Crystal record: Y3CuIn3Si2 (P-62m)

Y3CuIn3Si2 was modelled from Y3RhIn3Si2 (P-62m) by replacing Rh by Cu.

How was it computed?
Structure relaxed by r2SCAN in our DFT code. Relaxed separately: PBEsol (our DFT code).

Computing times, on virtual CPUs of a shared AMD EPYC server
Method | k-points | One run
r2SCAN (our DFT code) | 6×6×8 | 53 s on 1 CPU
PBEsol (our DFT code) | 6×6×8 | 40 s on 1 CPU
MS-PBEl (VASP) | 6×6×8 | not given
SCAN (VASP) | 6×6×8 | not given
HSE06 (our DFT code) | 6×6×8 | 68 s on 8 CPUs
HISS (our DFT code) | 6×6×8 | 66 s on 8 CPUs
One run is the wall time to compute the 9-atom cell from scratch, at fixed geometry with those k-points, plus any analysis of its bands, orbitals and charges, which differs between methods.

The resistivity is only the part that phonons cause in a perfect, ordered crystal, by the Boltzmann equation with harmonic phonons and no thermal expansion. In tests, half of 74 compounds measured 1.1 to 2 times r2SCAN's value, or 1.2 to 2.1 times PBEsol's, in part from their defects. A quarter measured more, carbides often several times as much, and a few about a third less than was computed. The mean over directions is the inverse of the mean conductivity, and is near a polycrystal's value.

What does the calculation predict?
Method | Formation energy (eV/atom) | Volume per atom (Å³) | Resistivity from phonons at 300 K (mean over directions), in μΩ cm | Bulk modulus (GPa)
r2SCAN | −0.610 | 21.50 | 40.7 | n/a
PBEsol | −0.590 | 20.84 | 39.8 | 84

It has no band gap in r2SCAN. It has none in HSE06 or HISS either.

What is known of its stability?
At 0 K, r2SCAN finds no imaginary vibration in a supercell of 108 atoms.

Where are the atoms?
The crystal is hexagonal (P-62m). Its primitive cell in extended XYZ format, in Å:
9
Lattice="7.2874 0 0 -3.6437 6.3111 0 0 0 4.2072" pbc="T T T"
Si 3.644 2.104 2.104
Si 0 4.207 2.104
Y -2.173 3.764 0
Y 4.346 0 0
Y 1.471 2.547 0
Cu 0 0 0
In -0.895 1.55 2.104
In 1.79 0 2.104
In 2.749 4.761 2.104